Trigonal CaLaS2 from first principles

This crystal was modelled from CaYS2 (R-3m) by replacing Y by La.

How was it computed?
r2SCAN: meta-GGA DFT (our DFT code), gave the structure
PBEsol: plane-wave DFT (our DFT code), relaxed for itself

Computing times, on virtual CPUs of a shared AMD EPYC server
Method | k-points | One run
r2SCAN (our DFT code) | 10×10×10 | 44 s on 1 CPU
PBEsol (our DFT code) | 10×10×10 | 35 s on 1 CPU
SCAN (GPAW) | 10×10×10 | not given
OFR2 (VASP) | 10×10×10 | not given
HSE06 (our DFT code) | 8×8×8 | 77 s on 4 CPUs
One run is the wall time to compute the 4-atom cell from scratch, at fixed geometry with those k-points, plus any analysis of its bands, orbitals and charges, which differs between methods.

The formation energy's elemental references include the S8 molecule. The plasma energy is the unscreened one, from the bands' slopes on the Fermi surface, which was sampled on a fine grid of its own, and not on the k-mesh. It is not the plasmon's energy, which is shifted by transitions between bands. Among metals that have been measured, Drude fits to optical data mostly come within 10% of such values for simple and noble metals. They are up to about 40% lower for transition metals and their compounds, and lower still for strongly correlated ones. The mean over directions is a root mean square. The resistivity is only the part that phonons cause in a perfect, ordered crystal, by the Boltzmann equation with harmonic phonons and no thermal expansion. In tests, half of 74 compounds measured 1.1 to 2 times r2SCAN's value, or 1.2 to 2.1 times PBEsol's, in part from their defects. A quarter measured more, carbides often several times as much, and a few about a third less than was computed. The mean over directions is the inverse of the mean conductivity, and is near a polycrystal's value.

What does the calculation predict?
Method | Formation energy (eV/atom) | Volume per atom (Å³) | Resistivity from phonons at 300 K (mean over directions), in μΩ cm | Drude plasma energy (mean over directions), in eV
r2SCAN | −2.412 | 24.29 | 35.8 | 3.99
PBEsol | −2.190 | 23.35 | 27.6 | 4.10

It has no band gap in r2SCAN. It has none in HSE06 either.

What is known of its stability?
At 0 K, r2SCAN finds no imaginary vibration in a supercell of 256 atoms.

Where are the atoms?
The crystal is trigonal (R-3m). Its primitive cell in POSCAR format:
CaLaS2
1.0
2.0369 3.528 0
-2.0369 3.528 0
0 -2.352 6.759
S Ca La
2 1 1
Direct
0.2541 0.2541 0.7622
0.7459 0.7459 0.2378
0 0 0
0.5 0.5 0.5